Relaxed structures: LaCuGa3

Films of LaCuGa3 with (100) faces were cut to different thicknesses. Each has the bulk's composition, and bare surfaces. The in-plane lattice was held at the bulk's, and all atoms relaxed.

LaCuGa3 (I4mm), relaxed in PBEsol (GPAW):
{"group": "I4mm", "cell": {"a": 4.264, "c": 10.326}, "sites": [["Cu", "2a", 0, 0, 0.4937], ["Ga", "2a", 0, 0, 0.2629], ["Ga", "4b", 0, 0.5, 0.1077], ["La", "2a", 0, 0, 0.857]]}

LaCuGa3 (I4mm), relaxed in LDA (CP2K):
{"group": "I4mm", "cell": {"a": 4.23, "c": 10.176}, "sites": [["Cu", "2a", 0, 0, 0.4943], ["Ga", "2a", 0, 0, 0.2614], ["Ga", "4b", 0, 0.5, 0.1078], ["La", "2a", 0, 0, 0.8579]]}

The (100) surface of LaCuGa3 (I4mm), 4.2 Å film, relaxed in r2SCAN (VASP):
10
Lattice="10.3859 0 0 0 4.2842 0 0 0 15.1245" pbc="T T F"
Ga 1.198 0 6.409
Ga 6.281 0 6.375
Ga 7.784 2.142 6.535
Cu 10.301 2.142 6.564
La 3.818 2.142 6.673
La 9.011 0 8.452
Ga 2.591 0 8.589
Cu 5.108 0 8.56
Ga 1.088 2.142 8.75
Ga 6.391 2.142 8.715

The (100) surface of LaCuGa3 (I4mm), 4.2 Å film, relaxed in PBEsol (GPAW):
10
Lattice="10.3254 0 0 0 4.2635 0 0 0 15.1245" pbc="T T F"
Ga 6.211 0 6.343
Ga 1.213 0 6.421
Ga 7.751 2.132 6.494
Cu 10.259 2.132 6.575
La 3.778 2.132 6.717
La 8.941 0 8.408
Cu 5.096 0 8.549
Ga 2.588 0 8.63
Ga 6.376 2.132 8.704
Ga 1.048 2.132 8.781

The (100) surface of LaCuGa3 (I4mm), 4.2 Å film, relaxed in LDA (CP2K):
10
Lattice="10.1724 0 0 0 4.2306 0 0 0 15.1245" pbc="T T F"
Ga 6.139 0 6.338
Ga 1.182 0 6.403
Ga 7.618 2.115 6.529
Cu 10.117 2.115 6.603
La 3.724 2.115 6.697
La 8.81 0 8.428
Cu 5.03 0 8.522
Ga 2.531 0 8.596
Ga 6.268 2.115 8.722
Ga 1.053 2.115 8.786

The (100) surface of LaCuGa3 (I4mm), 6.4 Å film, relaxed in r2SCAN (VASP):
15
Lattice="10.3859 0 0 0 4.2842 0 0 0 17.2491" pbc="T T F"
Ga 6.237 0 6.253
Ga 7.683 2.142 6.41
La 3.941 2.142 6.482
Ga 1.134 0 6.64
Cu 10.17 2.142 6.703
Ga 2.896 0 8.625
Cu 5.254 0 8.625
La 8.802 0 8.625
Ga 1.328 2.142 8.625
Ga 6.346 2.142 8.625
Cu 10.17 2.142 10.546
Ga 1.134 0 10.609
La 3.941 2.142 10.767
Ga 7.683 2.142 10.839
Ga 6.237 0 10.996

The (100) surface of LaCuGa3 (I4mm), 6.4 Å film, relaxed in PBEsol (GPAW):
15
Lattice="10.3254 0 0 0 4.2635 0 0 0 17.2491" pbc="T T F"
Ga 6.175 0 6.282
Ga 7.666 2.132 6.409
La 3.883 2.132 6.511
Ga 1.13 0 6.611
Cu 10.125 2.132 6.705
Ga 2.878 0 8.625
Cu 5.223 0 8.625
La 8.773 0 8.625
Ga 1.325 2.132 8.625
Ga 6.315 2.132 8.625
Cu 10.125 2.132 10.544
Ga 1.13 0 10.638
La 3.883 2.132 10.738
Ga 7.666 2.132 10.84
Ga 6.175 0 10.967

The (100) surface of LaCuGa3 (I4mm), 6.4 Å film, relaxed in LDA (CP2K):
15
Lattice="10.1724 0 0 0 4.2306 0 0 0 17.2491" pbc="T T F"
Ga 6.098 0 6.305
Ga 7.546 2.115 6.442
La 3.813 2.115 6.517
Ga 1.113 0 6.613
Cu 9.991 2.115 6.718
Ga 2.814 0 8.625
Cu 5.145 0 8.625
La 8.65 0 8.625
Ga 1.305 2.115 8.625
Ga 6.215 2.115 8.625
Cu 9.991 2.115 10.531
Ga 1.113 0 10.636
La 3.813 2.115 10.732
Ga 7.546 2.115 10.807
Ga 6.098 0 10.945
